Computed properties of Ag3CuCl2Br2 (R-3m)

The starting structure is that of AgBr (Fm-3m), with 1/4 of the Ag replaced by Cu and 1/2 of the Br replaced by Cl in one ordered arrangement.

Method
Structure relaxed by PBE in the program Quantum ESPRESSO. Also run on that structure: the hybrid PBE0 (VASP). Relaxed separately: the machine-learned potential PET-OMAD-S.

Computing times, on virtual CPUs of a shared server
Method | k-points | One run
PBE (Quantum ESPRESSO) | 8×8×8 | 4.9 min on 8 CPUs
r2SCAN+D3(BJ) (VASP) | 8×8×8 | not given
PBE0 (VASP) | 4×4×4 | not given
PET-OMAD-S | n/a | under 1 s on 1 CPU
One run is the wall time to compute the 8-atom cell from scratch, at fixed geometry with those k-points, plus any analysis of its bands, orbitals and charges, which differs between methods.

A machine-learned potential finds that this structure, once disturbed, distorts and gains at least 55 meV per atom. The formation energy's elemental references include the Br2 molecule.

Properties
Property | Method and value
Band gap (eV) | PBE gives 0.03, PBE0 gives 2.43
Formation energy (eV/atom) | PBE gives −0.349, PET-OMAD-S gives −0.339
Volume per atom (Å³) | PBE gives 22.03, PET-OMAD-S gives 20.26
Highest TO phonon at Γ (cm⁻¹) | PET-OMAD-S gives 209

The PBE gap is so narrow that the bands may be crossed or inverted. Local-orbital LDA in the program SIESTA disagrees on the formation energy, giving −0.576 eV/atom.

Stability
At 0 K, local-orbital LDA in the program SIESTA finds no imaginary vibration at the zone centre, though PET-OMAD-S finds it unstable against strain.

Structure
The crystal is trigonal (R-3m). Its primitive cell in extended XYZ format, in Å:
8
Lattice="-3.9354 0 0 1.9677 -3.4082 0 1.9677 1.1361 13.1429" pbc="T T T"
Cl 0 0 5.257
Cl 0 -2.272 7.886
Cu 1.968 -1.136 6.571
Br 1.968 -1.136 11.347
Br -1.968 -1.136 1.796
Ag 0 0 9.572
Ag 0 0 0
Ag 0 -2.272 3.571

Cu has 6 Cl at 2.62 Å.